PdPt3Te7Se (P1)

This crystal was modelled from PdSe2 (Pbca) by replacing 75% of the Pd by Pt in an ordered pattern, then replacing 87.5% of the Se by Te in an ordered pattern.

The geometry is from r2SCAN (our DFT code, 500 eV cutoff). Values from PBEsol (VASP) and the machine-learned potential MACE-MPA-0 follow a separate relaxation.

Computing times, on virtual CPUs of a shared AMD EPYC server
Method | k-points | One run
r2SCAN (our DFT code) | 5×5×5 | 4.4 min on 2 CPUs
PBEsol (VASP) | 5×5×5 | not given
SCAN (VASP) | 5×5×5 | not given
HSE06 (VASP) | 3×3×3 | not given
MACE-MPA-0 | n/a | under 1 s on 1 CPU
One run is the wall time to compute the 12-atom cell from scratch, at fixed geometry with those k-points, plus any analysis of its bands, orbitals and charges, which differs between methods.

The crystal is triclinic (P1). Its primitive cell in fractional coordinates:
a, b, c = 6.599, 6.597, 6.601 Å; α, β, γ = 91.46°, 89.72°, 91.1°
Te 0.1357 0.131 0.3714
Te 0.8632 0.8691 0.6314
Te 0.3677 0.8623 0.863
Te 0.6372 0.1401 0.137
Te 0.3687 0.635 0.3633
Te 0.8684 0.631 0.1308
Te 0.1315 0.3663 0.8662
Se 0.6297 0.3626 0.6401
Pt 0.0012 0.9997 0.9998
Pt 0.5032 0.0078 0.5021
Pt 0.5021 0.4976 0.9928
Pd 0.9914 0.4974 0.502

At 0 K, MACE-MPA-0 finds no imaginary vibration at the zone centre. Its r2SCAN energy of mixing from PdPt3Se8 and PdPt3Te8 in the R-3 structure is +4 meV/atom.

Property | Method and value
Formation energy (eV/atom) | r2SCAN gives −0.266, PBEsol gives −0.298, MACE-MPA-0 gives −0.307
Volume per atom (Å³) | r2SCAN gives 23.94, PBEsol gives 23.18, MACE-MPA-0 gives 24.48
Bulk modulus (GPa) | r2SCAN gives 95, PBEsol gives 105, MACE-MPA-0 gives 71
Shear modulus (GPa) | r2SCAN gives 30, PBEsol gives 33, MACE-MPA-0 gives 25

It has no band gap in r2SCAN.